Relaxed structures: BaSr8Ca4

Films of BaSr8Ca4 with (100) faces were cut to different thicknesses. Each has the bulk's composition, and bare surfaces. Indices refer to the conventional cell of the ordered crystal (I4/m). The in-plane lattice was held at the bulk's, and all atoms relaxed.

BaSr8Ca4 (I4/m), relaxed in PBEsol:
{"group": "I4/m", "cell": {"a": 14.762, "c": 5.828}, "sites": [["Ba", "2a", 0, 0, 0], ["Ca", "8h", 0.1567, 0.7667, 0], ["Sr", "8h", 0.0412, 0.1943, 0.5], ["Sr", "8h", 0.0784, 0.3818, 0]]}

The (100) surface of BaSr8Ca4 (I4/m), 7.4 Å film, relaxed in r2SCAN:
13
Lattice="5.9746 0 0 0 15.1797 0 0 0 19.8892" pbc="T T F"
Ca 2.987 5.529 6.53
Sr 0 8.494 6.987
Ca 2.987 11.177 8.012
Sr 0 13.876 8.237
Sr 2.987 1.702 8.6
Sr 0 4.645 9.14
Ba 2.987 7.59 9.945
Sr 0 10.535 10.749
Sr 2.987 13.477 11.29
Sr 0 1.304 11.652
Ca 2.987 4.003 11.878
Sr 0 6.685 12.903
Ca 2.987 9.65 13.359

The (100) surface of BaSr8Ca4 (I4/m), 7.4 Å film, relaxed in PBEsol:
13
Lattice="5.8281 0 0 0 14.7621 0 0 0 19.8892" pbc="T T F"
Ca 2.914 5.363 6.612
Sr 0 8.243 7.056
Ca 2.914 10.855 8.048
Sr 0 13.496 8.281
Sr 2.914 1.66 8.633
Sr 0 4.545 9.177
Ba 2.914 7.381 9.945
Sr 0 10.217 10.712
Sr 2.914 13.102 11.256
Sr 0 1.267 11.608
Ca 2.914 3.908 11.841
Sr 0 6.52 12.833
Ca 2.914 9.399 13.277

The (100) surface of BaSr8Ca4 (I4/m), 14.8 Å film, relaxed in r2SCAN:
26
Lattice="5.9746 0 0 0 15.1797 0 0 0 27.2706" pbc="T T F"
Ca 2.987 5.49 6.465
Sr 0 8.419 6.857
Ca 2.987 11.14 7.754
Sr 0 13.934 8.029
Sr 2.987 1.789 8.632
Sr 0 4.647 9.169
Ba 2.987 7.573 9.831
Sr 0 10.556 10.529
Sr 2.987 13.431 11.071
Sr 0 1.205 11.63
Ca 2.987 4.027 12.198
Sr 0 6.923 12.788
Ca 2.987 9.96 13.363
Ca 0 12.809 13.908
Sr 2.987 0.666 14.483
Ca 0 3.562 15.072
Sr 2.987 6.385 15.641
Sr 0 9.338 16.2
Sr 2.987 12.213 16.741
Ba 0 0.017 17.44
Sr 2.987 2.942 18.101
Sr 0 5.801 18.639
Sr 2.987 8.835 19.242
Ca 0 11.629 19.517
Sr 2.987 14.35 20.414
Ca 0 2.1 20.805

The (100) surface of BaSr8Ca4 (I4/m), 14.8 Å film, relaxed in PBEsol:
26
Lattice="5.8281 0 0 0 14.7621 0 0 0 27.2706" pbc="T T F"
Ca 2.914 5.331 6.656
Sr 0 8.179 7.054
Ca 2.914 10.827 7.901
Sr 0 13.552 8.17
Sr 2.914 1.739 8.76
Sr 0 4.548 9.3
Ba 2.914 7.387 9.95
Sr 0 10.26 10.612
Sr 2.914 13.063 11.136
Sr 0 1.174 11.671
Ca 2.914 3.93 12.227
Sr 0 6.739 12.813
Ca 2.914 9.675 13.367
Ca 0 12.468 13.904
Sr 2.914 0.642 14.458
Ca 0 3.451 15.044
Sr 2.914 6.207 15.6
Sr 0 9.08 16.134
Sr 2.914 11.883 16.658
Ba 0 14.756 17.32
Sr 2.914 2.833 17.971
Sr 0 5.642 18.51
Sr 2.914 8.592 19.1
Ca 0 11.316 19.369
Sr 2.914 13.964 20.217
Ca 0 2.05 20.615

The (100) surface of BaSr8Ca4 (I4/m), 22.1 Å film, relaxed in r2SCAN:
39
Lattice="5.9746 0 0 0 15.1797 0 0 0 34.652" pbc="T T F"
Ca 2.987 5.513 6.392
Sr 0 8.432 6.769
Ca 2.987 11.141 7.645
Sr 0 13.926 7.918
Sr 2.987 1.785 8.512
Sr 0 4.657 9.084
Ba 2.987 7.598 9.758
Sr 0 10.571 10.432
Sr 2.987 13.43 10.953
Sr 0 1.187 11.51
Ca 2.987 4.026 12.081
Sr 0 6.956 12.705
Ca 2.987 9.989 13.296
Ca 0 12.806 13.797
Sr 2.987 0.641 14.375
Ca 0 3.554 14.914
Sr 2.987 6.395 15.514
Sr 0 9.389 16.14
Sr 2.987 12.224 16.706
Ba 0 0 17.326
Sr 2.987 2.956 17.945
Sr 0 5.791 18.512
Sr 2.987 8.785 19.138
Ca 0 11.626 19.738
Sr 2.987 14.539 20.277
Ca 0 2.374 20.855
Ca 2.987 5.191 21.356
Sr 0 8.224 21.947
Ca 2.987 11.154 22.571
Sr 0 13.993 23.142
Sr 2.987 1.75 23.699
Sr 0 4.609 24.22
Ba 2.987 7.581 24.894
Sr 0 10.523 25.568
Sr 2.987 13.395 26.14
Sr 0 1.253 26.734
Ca 2.987 4.039 27.006
Sr 0 6.747 27.883
Ca 2.987 9.666 28.26

The (100) surface of BaSr8Ca4 (I4/m), 22.1 Å film, relaxed in PBEsol:
39
Lattice="5.8281 0 0 0 14.7621 0 0 0 34.652" pbc="T T F"
Ca 2.914 5.377 6.662
Sr 0 8.222 7.05
Ca 2.914 10.864 7.889
Sr 0 13.585 8.161
Sr 2.914 1.773 8.745
Sr 0 4.588 9.304
Ba 2.914 7.431 9.961
Sr 0 10.301 10.608
Sr 2.914 13.092 11.122
Sr 0 1.192 11.66
Ca 2.914 3.956 12.215
Sr 0 6.79 12.822
Ca 2.914 9.725 13.392
Ca 0 12.485 13.9
Sr 2.914 0.639 14.458
Ca 0 3.46 15
Sr 2.914 6.227 15.575
Sr 0 9.133 16.173
Sr 2.914 11.9 16.722
Ba 0 0 17.326
Sr 2.914 2.862 17.93
Sr 0 5.63 18.479
Sr 2.914 8.535 19.077
Ca 0 11.303 19.652
Sr 2.914 14.123 20.194
Ca 0 2.277 20.752
Ca 2.914 5.037 21.26
Sr 0 7.972 21.83
Ca 2.914 10.806 22.437
Sr 0 13.57 22.992
Sr 2.914 1.67 23.53
Sr 0 4.461 24.044
Ba 2.914 7.331 24.691
Sr 0 10.174 25.348
Sr 2.914 12.989 25.907
Sr 0 1.177 26.491
Ca 2.914 3.898 26.763
Sr 0 6.54 27.602
Ca 2.914 9.385 27.99
